Crystal record: Mg2Cd2NiO5 (Cm)

This crystal was built from Mg4NiO5 (C2/m) by replacing 50% of the Mg by Cd in an ordered pattern.

The geometry is from r2SCAN (500 eV cutoff) under symmetry constraints. Single-point runs followed with the hybrid HSE06. Values from PBEsol follow a separate relaxation.

Computing times, on virtual CPUs of a shared AMD EPYC server
Method | k-points | One run
r2SCAN | 12×12×12 | 6.1 min on 12 CPUs
PBEsol | 12×12×12 | 6.9 min on 4 CPUs
r2SCAN+rVV10 | 12×12×12 | 3.4 min on 4 CPUs
HSE06 | 6×6×6 | 1.7 min on 6 CPUs
RS-DDH | 6×6×6 | 2.4 min on 6 CPUs
PBEsol+DMFT (w2dynamics) | 12×12×12 | not given
One run is the wall time to compute the 10-atom cell from scratch, at fixed geometry with those k-points, plus any analysis of its bands, orbitals and charges, which differs between methods. One run of RS-DDH leaves out the run for its permittivity. DMFT's k-points and times are for primitive cells, which can have fewer atoms, and one run covers its bands and all the iterations of its loop.

Bulk Mg2Cd2NiO5 was computed with parallel spins. At its relaxed geometry under PBEsol, the lower of two antiparallel starts ends within 15 meV per magnetic atom, so the true order is left open.

Property | Method and value
Band gap (eV) | r2SCAN gives 1.53, HSE06 gives 2.71, PBEsol gives 0.51
Formation energy (eV/atom) | r2SCAN gives −1.843, PBEsol gives −1.582
Spin moment per atom (μB) | r2SCAN gives 0.20, HSE06 gives 0.20, PBEsol gives 0.20
Volume per atom (Å³) | r2SCAN gives 10.79, PBEsol gives 10.72

In r2SCAN the valence edge is mainly O p and Ni d; the conduction edge is mainly Cd s and O s. Dynamical mean-field theory (PBEsol+DMFT in w2dynamics; U = 8.9 eV and J = 0.93 eV on Ni d; a static U of 8 eV on O p) describes the paramagnet at 600 K. Such results depend on U and J, and a gap is typically 0.6 eV off. The paramagnet is an insulator, whose gap is set by a wide band with few states. It has a gap of about 2.8 eV and unscreened d moments of up to 1.9 μB.

At 0 K, r2SCAN finds no imaginary vibration at the zone centre. Its r2SCAN energy of mixing from Mg4NiO5 and Cd4NiO5 in the C2/m structure is +54 meV/atom.

The crystal is monoclinic (Cm). Its primitive cell in POSCAR format:
Mg2Cd2NiO5
1.0
0 -3.0994 0
-5.2343 1.5497 -0.0056
-1.4392 1.5497 -6.6554
O Mg Cd Ni
5 2 2 1
Direct
0.9825 0.467 0.498
0.819 0.9346 0.7034
0.2098 0.131 0.2886
0.5905 0.2677 0.9132
0.3975 0.6961 0.0988
0.7967 0.3957 0.1976
0.4025 0.2003 0.6048
0.1985 0.5987 0.7983
0.6015 0.8069 0.3961
0.0016 0.002 0.0012